Relaxed structures: TiSn2S5Se

In TiSn2S5Se, every Ti atom was replaced by Ge or Zr. Each began in the structure of TiSn2S5Se, and the atoms and the lattice relaxed within its symmetry.

TiSn2S5Se (P3m1), relaxed in r2SCAN+D3(BJ) (our DFT code):
{"group": "P3m1", "cell": {"a": 3.605, "c": 17.802}, "sites": [["S", "1a", 0, 0, 0.2509], ["S", "1a", 0, 0, 0.9131], ["S", "1c", "2/3", "1/3", 0.0794], ["S", "1c", "2/3", "1/3", 0.4173], ["S", "1c", "2/3", "1/3", 0.746], ["Se", "1a", 0, 0, 0.5883], ["Sn", "1b", "1/3", "2/3", 0.3341], ["Sn", "1b", "1/3", "2/3", 0.9963], ["Ti", "1b", "1/3", "2/3", 0.6747]]}

TiSn2S5Se (P3m1), relaxed in rVV10 (our DFT code):
{"group": "P3m1", "cell": {"a": 3.674, "c": 17.613}, "sites": [["S", "1a", 0, 0, 0.248], ["S", "1a", 0, 0, 0.9112], ["S", "1c", "2/3", "1/3", 0.0828], ["S", "1c", "2/3", "1/3", 0.4198], ["S", "1c", "2/3", "1/3", 0.7465], ["Se", "1a", 0, 0, 0.5859], ["Sn", "1b", "1/3", "2/3", 0.3338], ["Sn", "1b", "1/3", "2/3", 0.997], ["Ti", "1b", "1/3", "2/3", 0.6751]]}

TiSn2S5Se (P3m1), relaxed in optB88-vdW (VASP):
{"group": "P3m1", "cell": {"a": 3.643, "c": 17.755}, "sites": [["S", "1a", 0, 0, 0.2491], ["S", "1a", 0, 0, 0.9116], ["S", "1c", "2/3", "1/3", 0.0815], ["S", "1c", "2/3", "1/3", 0.4191], ["S", "1c", "2/3", "1/3", 0.7461], ["Se", "1a", 0, 0, 0.587], ["Sn", "1b", "1/3", "2/3", 0.334], ["Sn", "1b", "1/3", "2/3", 0.9966], ["Ti", "1b", "1/3", "2/3", 0.675]]}

TiSn2S5Se (P3m1), relaxed in HSE06+D3(BJ) (VASP):
{"group": "P3m1", "cell": {"a": 3.561, "c": 17.131}, "sites": [["S", "1a", 0, 0, 0.2483], ["S", "1a", 0, 0, 0.9105], ["S", "1c", "2/3", "1/3", 0.0824], ["S", "1c", "2/3", "1/3", 0.4202], ["S", "1c", "2/3", "1/3", 0.7487], ["Se", "1a", 0, 0, 0.5851], ["Sn", "1b", "1/3", "2/3", 0.3342], ["Sn", "1b", "1/3", "2/3", 0.9964], ["Ti", "1b", "1/3", "2/3", 0.6742]]}

TiSn2S5Se (P3m1), relaxed in LDA (SIESTA):
{"group": "P3m1", "cell": {"a": 3.584, "c": 16.992}, "sites": [["S", "1a", 0, 0, 0.2453], ["S", "1a", 0, 0, 0.9082], ["S", "1c", "2/3", "1/3", 0.0854], ["S", "1c", "2/3", "1/3", 0.4226], ["S", "1c", "2/3", "1/3", 0.7486], ["Se", "1a", 0, 0, 0.584], ["Sn", "1b", "1/3", "2/3", 0.334], ["Sn", "1b", "1/3", "2/3", 0.9968], ["Ti", "1b", "1/3", "2/3", 0.6751]]}

GeSn2S5Se (P3m1), relaxed in rVV10 (our DFT code):
{"group": "P3m1", "cell": {"a": 3.695, "c": 17.589}, "sites": [["Ge", "1b", "1/3", "2/3", 0.6732], ["S", "1a", 0, 0, 0.2472], ["S", "1a", 0, 0, 0.9111], ["S", "1c", "2/3", "1/3", 0.0822], ["S", "1c", "2/3", "1/3", 0.4185], ["S", "1c", "2/3", "1/3", 0.7515], ["Se", "1a", 0, 0, 0.587], ["Sn", "1b", "1/3", "2/3", 0.3327], ["Sn", "1b", "1/3", "2/3", 0.9966]]}

GeSn2S5Se (P3m1), relaxed in HSE06+D3(BJ) (VASP):
{"group": "P3m1", "cell": {"a": 3.569, "c": 17.263}, "sites": [["Ge", "1b", "1/3", "2/3", 0.6723], ["S", "1a", 0, 0, 0.2478], ["S", "1a", 0, 0, 0.9123], ["S", "1c", "2/3", "1/3", 0.0826], ["S", "1c", "2/3", "1/3", 0.4182], ["S", "1c", "2/3", "1/3", 0.7489], ["Se", "1a", 0, 0, 0.5877], ["Sn", "1b", "1/3", "2/3", 0.3328], ["Sn", "1b", "1/3", "2/3", 0.9974]]}

GeSn2S5Se (P3m1), relaxed in LDA (SIESTA):
{"group": "P3m1", "cell": {"a": 3.613, "c": 16.956}, "sites": [["Ge", "1b", "1/3", "2/3", 0.6751], ["S", "1a", 0, 0, 0.2438], ["S", "1a", 0, 0, 0.9074], ["S", "1c", "2/3", "1/3", 0.0838], ["S", "1c", "2/3", "1/3", 0.4203], ["S", "1c", "2/3", "1/3", 0.7553], ["Se", "1a", 0, 0, 0.5867], ["Sn", "1b", "1/3", "2/3", 0.3319], ["Sn", "1b", "1/3", "2/3", 0.9956]]}

ZrSn2S5Se (P3m1), relaxed in r2SCAN+D3(BJ) (our DFT code):
{"group": "P3m1", "cell": {"a": 3.683, "c": 17.865}, "sites": [["S", "1a", 0, 0, 0.2499], ["S", "1a", 0, 0, 0.9186], ["S", "1c", "2/3", "1/3", 0.0814], ["S", "1c", "2/3", "1/3", 0.4127], ["S", "1c", "2/3", "1/3", 0.7519], ["Se", "1a", 0, 0, 0.5814], ["Sn", "1b", "1/3", "2/3", 0], ["Sn", "1b", "1/3", "2/3", 0.3312], ["Zr", "1b", "1/3", "2/3", 0.673]]}

ZrSn2S5Se (P3m1), relaxed in optB88-vdW (VASP):
{"group": "P3m1", "cell": {"a": 3.717, "c": 17.797}, "sites": [["S", "1a", 0, 0, 0.2476], ["S", "1a", 0, 0, 0.9173], ["S", "1c", "2/3", "1/3", 0.0839], ["S", "1c", "2/3", "1/3", 0.4143], ["S", "1c", "2/3", "1/3", 0.7522], ["Se", "1a", 0, 0, 0.5802], ["Sn", "1b", "1/3", "2/3", 0.0006], ["Sn", "1b", "1/3", "2/3", 0.3309], ["Zr", "1b", "1/3", "2/3", 0.673]]}

ZrSn2S5Se (P3m1), relaxed in HSE06+D3(BJ) (VASP):
{"group": "P3m1", "cell": {"a": 3.638, "c": 17.186}, "sites": [["S", "1a", 0, 0, 0.2475], ["S", "1a", 0, 0, 0.9161], ["S", "1c", "2/3", "1/3", 0.0841], ["S", "1c", "2/3", "1/3", 0.4155], ["S", "1c", "2/3", "1/3", 0.755], ["Se", "1a", 0, 0, 0.5776], ["Sn", "1b", "1/3", "2/3", 0], ["Sn", "1b", "1/3", "2/3", 0.3315], ["Zr", "1b", "1/3", "2/3", 0.6727]]}

ZrSn2S5Se (P3m1), relaxed in LDA (SIESTA):
{"group": "P3m1", "cell": {"a": 3.66, "c": 17.044}, "sites": [["S", "1a", 0, 0, 0.2432], ["S", "1a", 0, 0, 0.9149], ["S", "1c", "2/3", "1/3", 0.0884], ["S", "1c", "2/3", "1/3", 0.4169], ["S", "1c", "2/3", "1/3", 0.7549], ["Se", "1a", 0, 0, 0.5769], ["Sn", "1b", "1/3", "2/3", 0.0016], ["Sn", "1b", "1/3", "2/3", 0.3301], ["Zr", "1b", "1/3", "2/3", 0.673]]}

ZrSn2S5Se (P3m1), held on the lattice of TiSn2S5Se, relaxed in r2SCAN+D3(BJ) (our DFT code):
{"group": "P3m1", "cell": {"a": 3.605, "c": 17.802}, "sites": [["S", "1a", 0, 0, 0.2483], ["S", "1a", 0, 0, 0.9168], ["S", "1c", "2/3", "1/3", 0.0828], ["S", "1c", "2/3", "1/3", 0.4143], ["S", "1c", "2/3", "1/3", 0.7541], ["Se", "1a", 0, 0, 0.5796], ["Sn", "1b", "1/3", "2/3", 0.3313], ["Sn", "1b", "1/3", "2/3", 0.9998], ["Zr", "1b", "1/3", "2/3", 0.673]]}

ZrSn2S5Se (P3m1), held on the lattice of TiSn2S5Se, relaxed in rVV10 (our DFT code):
{"group": "P3m1", "cell": {"a": 3.674, "c": 17.613}, "sites": [["S", "1a", 0, 0, 0.2451], ["S", "1a", 0, 0, 0.915], ["S", "1c", "2/3", "1/3", 0.0861], ["S", "1c", "2/3", "1/3", 0.4164], ["S", "1c", "2/3", "1/3", 0.7551], ["Se", "1a", 0, 0, 0.5777], ["Sn", "1b", "1/3", "2/3", 0.0005], ["Sn", "1b", "1/3", "2/3", 0.3307], ["Zr", "1b", "1/3", "2/3", 0.6734]]}

ZrSn2S5Se (P3m1), held on the lattice of TiSn2S5Se, relaxed in HSE06+D3(BJ) (VASP):
{"group": "P3m1", "cell": {"a": 3.561, "c": 17.132}, "sites": [["S", "1a", 0, 0, 0.2459], ["S", "1a", 0, 0, 0.9142], ["S", "1c", "2/3", "1/3", 0.0856], ["S", "1c", "2/3", "1/3", 0.4173], ["S", "1c", "2/3", "1/3", 0.7572], ["Se", "1a", 0, 0, 0.5758], ["Sn", "1b", "1/3", "2/3", 0.3316], ["Sn", "1b", "1/3", "2/3", 0.9998], ["Zr", "1b", "1/3", "2/3", 0.6727]]}

ZrSn2S5Se (P3m1), held on the lattice of TiSn2S5Se, relaxed in LDA (SIESTA):
{"group": "P3m1", "cell": {"a": 3.584, "c": 16.994}, "sites": [["S", "1a", 0, 0, 0.2422], ["S", "1a", 0, 0, 0.9125], ["S", "1c", "2/3", "1/3", 0.0892], ["S", "1c", "2/3", "1/3", 0.419], ["S", "1c", "2/3", "1/3", 0.7573], ["Se", "1a", 0, 0, 0.5751], ["Sn", "1b", "1/3", "2/3", 0.0008], ["Sn", "1b", "1/3", "2/3", 0.3306], ["Zr", "1b", "1/3", "2/3", 0.6731]]}
